Relaxed structures: SrFCl

In SrFCl, every Cl atom was replaced by Br or I. Each began in the structure of SrFCl, and the atoms and the lattice relaxed within its symmetry.

SrFCl (P4/nmm), relaxed in WC (GPAW):
{"group": "P4/nmm", "origin": 2, "cell": {"a": 4.088, "c": 6.911}, "sites": [["Cl", "2c", 0.25, 0.25, 0.6435], ["F", "2a", 0.25, 0.75, 0], ["Sr", "2c", 0.25, 0.25, 0.2017]]}

SrFCl (P4/nmm), relaxed in rev-vdW-DF2 (CP2K):
{"group": "P4/nmm", "origin": 2, "cell": {"a": 4.139, "c": 6.958}, "sites": [["Cl", "2c", 0.25, 0.25, 0.6443], ["F", "2a", 0.25, 0.75, 0], ["Sr", "2c", 0.25, 0.25, 0.2014]]}

SrFBr (P4/nmm), relaxed in WC (GPAW):
{"group": "P4/nmm", "origin": 2, "cell": {"a": 4.182, "c": 7.286}, "sites": [["Br", "2c", 0.25, 0.25, 0.6459], ["F", "2a", 0.25, 0.75, 0], ["Sr", "2c", 0.25, 0.25, 0.1862]]}

SrFBr (P4/nmm), relaxed in rev-vdW-DF2 (CP2K):
{"group": "P4/nmm", "origin": 2, "cell": {"a": 4.234, "c": 7.344}, "sites": [["Br", "2c", 0.25, 0.25, 0.6471], ["F", "2a", 0.25, 0.75, 0], ["Sr", "2c", 0.25, 0.25, 0.1857]]}

SrFI (P4/nmm), relaxed in WC (GPAW):
{"group": "P4/nmm", "origin": 2, "cell": {"a": 4.213, "c": 8.795}, "sites": [["F", "2a", 0.25, 0.75, 0], ["I", "2c", 0.25, 0.25, 0.6662], ["Sr", "2c", 0.25, 0.25, 0.1515]]}

SrFI (P4/nmm), relaxed in r2SCAN (VASP):
{"group": "P4/nmm", "origin": 2, "cell": {"a": 4.258, "c": 9.14}, "sites": [["F", "2a", 0.25, 0.75, 0], ["I", "2c", 0.25, 0.25, 0.676], ["Sr", "2c", 0.25, 0.25, 0.1463]]}

SrFBr (P4/nmm), held on the lattice of SrFCl, relaxed in WC (GPAW):
{"group": "P4/nmm", "origin": 2, "cell": {"a": 4.088, "c": 6.91}, "sites": [["Br", "2c", 0.25, 0.25, 0.6431], ["F", "2a", 0.25, 0.75, 0], ["Sr", "2c", 0.25, 0.25, 0.1922]]}

SrFBr (P4/nmm), held on the lattice of SrFCl, relaxed in r2SCAN (VASP):
{"group": "P4/nmm", "origin": 2, "cell": {"a": 4.128, "c": 6.98}, "sites": [["Br", "2c", 0.25, 0.25, 0.6452], ["F", "2a", 0.25, 0.75, 0], ["Sr", "2c", 0.25, 0.25, 0.1914]]}

SrFBr (P4/nmm), held on the lattice of SrFCl, relaxed in rev-vdW-DF2 (CP2K):
{"group": "P4/nmm", "origin": 2, "cell": {"a": 4.137, "c": 6.968}, "sites": [["Br", "2c", 0.25, 0.25, 0.6443], ["F", "2a", 0.25, 0.75, 0], ["Sr", "2c", 0.25, 0.25, 0.1914]]}
